Orthorhombic Ag2ZnGa from first principles

This crystal was modelled from Ag2ZnIn (Cmmm) by replacing In by Ga.

Method
The geometry is from r2SCAN (our DFT code, 500 eV cutoff) under symmetry constraints. Values from the hybrid HSE06 (our DFT code), PBEsol (our DFT code) and the machine-learned potential MACE-MPA-0 follow a separate relaxation.

Computing times, on virtual CPUs of a shared AMD EPYC server
Method | k-points | One run
r2SCAN (our DFT code) | 7×7×11 | 36 s on 1 CPU
PBEsol (our DFT code) | 7×7×11 | 25 s on 1 CPU
revTPSS (VASP) | 7×7×11 | not given
HSE06 (our DFT code) | 6×6×9 | 36 s on 2 CPUs
MACE-MPA-0 | n/a | under 1 s on 1 CPU
One run is the wall time to compute the 4-atom cell from scratch, at fixed geometry with those k-points, plus any analysis of its bands, orbitals and charges, which differs between methods.

A machine-learned potential finds that this structure, once disturbed, distorts and gains at least 16 meV per atom. HSE06 tends to make a metal's bands too wide and its moments too large, so a GGA is often nearer to measurement. The density of states is a broadened average over interpolated bands, and can be 20% or more from the value at the Fermi level itself.

Structure
data_Ag2ZnGa
_symmetry_space_group_name_H-M 'Cmmm'
_symmetry_Int_Tables_number 65
_cell_length_a 5.814
_cell_length_b 7.532
_cell_length_c 2.957
_cell_angle_alpha 90
_cell_angle_beta 90
_cell_angle_gamma 90
loop_
_atom_site_label
_atom_site_fract_x
_atom_site_fract_y
_atom_site_fract_z
Zn1 0 0.5 0.5
Ag1 0.25 0.25 0
Ga1 0 0 0.5

Stability
At 0 K, r2SCAN finds it unstable, with imaginary vibration at the zone centre (down to 35i cm⁻¹), though HSE06 finds no imaginary vibration at the zone centre. In r2SCAN it is unstable against its elements.

Properties
Formation energy (eV/atom): r2SCAN gives 0.043, HSE06 gives 0.002, PBEsol gives −0.015, MACE-MPA-0 gives −0.007
Volume per atom (Å³): r2SCAN gives 16.19, HSE06 gives 16.67, PBEsol gives 15.80, MACE-MPA-0 gives 16.89
Bulk modulus (GPa): HSE06 gives 80, PBEsol gives 100, MACE-MPA-0 gives 67
Density of states at E_F (states/eV per atom): r2SCAN gives 0.26, HSE06 gives 0.28, PBEsol gives 0.27
Shear modulus (GPa): PBEsol gives 17, MACE-MPA-0 gives 12
Debye temperature from elasticity (K): PBEsol gives 185, MACE-MPA-0 gives 155

It has no band gap in r2SCAN. It has none in HSE06 either.